Relaxed structures: Co3Ni2Si10

Biaxial strain was applied to Co3Ni2Si10 in the (001) plane. Positive strain is tensile. Indices refer to the conventional cell of the ordered crystal (Immm). On the cubic axes of the simpler crystal in which Co and Ni aren't told apart, (001) is of the type {110}. The atoms and the rest of the lattice relaxed, so that the only stress is the imposed one.

Co3Ni2Si10 (Immm), relaxed in PBEsol (VASP):
{"group": "Immm", "cell": {"a": 3.764, "b": 5.333, "c": 18.842}, "sites": [["Co", "2c", 0, 0, 0.5], ["Co", "4i", 0, 0, 0.3002], ["Ni", "4i", 0, 0, 0.0995], ["Si", "4g", 0, 0.2542, 0], ["Si", "8l", 0, 0.2463, 0.3996], ["Si", "8l", 0, 0.2515, 0.2012]]}

Co3Ni2Si10 (Immm), -3% biaxial strain in the (001) plane, relaxed in PBEsol (VASP):
{"group": "Immm", "cell": {"a": 3.651, "b": 5.173, "c": 19.275}, "sites": [["Co", "2c", 0, 0, 0.5], ["Co", "4i", 0, 0, 0.3005], ["Ni", "4i", 0, 0, 0.0997], ["Si", "4g", 0, 0.247, 0], ["Si", "8l", 0, 0.241, 0.3997], ["Si", "8l", 0, 0.2449, 0.2012]]}

Co3Ni2Si10 (Immm), -1.5% biaxial strain in the (001) plane, relaxed in PBEsol (VASP):
{"group": "Immm", "cell": {"a": 3.707, "b": 5.253, "c": 19.056}, "sites": [["Co", "2c", 0, 0, 0.5], ["Co", "4i", 0, 0, 0.3004], ["Ni", "4i", 0, 0, 0.0996], ["Si", "4g", 0, 0.2505, 0], ["Si", "8l", 0, 0.2436, 0.3997], ["Si", "8l", 0, 0.2481, 0.2012]]}

Co3Ni2Si10 (Immm), +1.5% biaxial strain in the (001) plane, relaxed in PBEsol (VASP):
{"group": "Immm", "cell": {"a": 3.82, "b": 5.413, "c": 18.621}, "sites": [["Co", "2c", 0, 0, 0.5], ["Co", "4i", 0, 0, 0.3], ["Ni", "4i", 0, 0, 0.0995], ["Si", "4g", 0, 0.2581, 0], ["Si", "8l", 0, 0.2491, 0.3996], ["Si", "8l", 0, 0.2553, 0.2012]]}

Co3Ni2Si10 (Immm), +3% biaxial strain in the (001) plane, relaxed in PBEsol (VASP):
{"group": "Immm", "cell": {"a": 3.877, "b": 5.493, "c": 18.353}, "sites": [["Co", "2c", 0, 0, 0.5], ["Co", "4i", 0, 0, 0.2996], ["Ni", "4i", 0, 0, 0.0995], ["Si", "4g", 0, 0.2628, 0], ["Si", "8l", 0, 0.2526, 0.3995], ["Si", "8l", 0, 0.2603, 0.2012]]}

Co3Ni2Si10 (Immm), +3% biaxial strain in the (001) plane, other dimensions held, relaxed in PBEsol (VASP):
{"group": "Immm", "cell": {"a": 3.877, "b": 5.493, "c": 18.842}, "sites": [["Co", "2c", 0, 0, 0.5], ["Co", "4i", 0, 0, 0.2999], ["Ni", "4i", 0, 0, 0.0995], ["Si", "4g", 0, 0.2588, 0], ["Si", "8l", 0, 0.249, 0.3995], ["Si", "8l", 0, 0.2559, 0.2013]]}
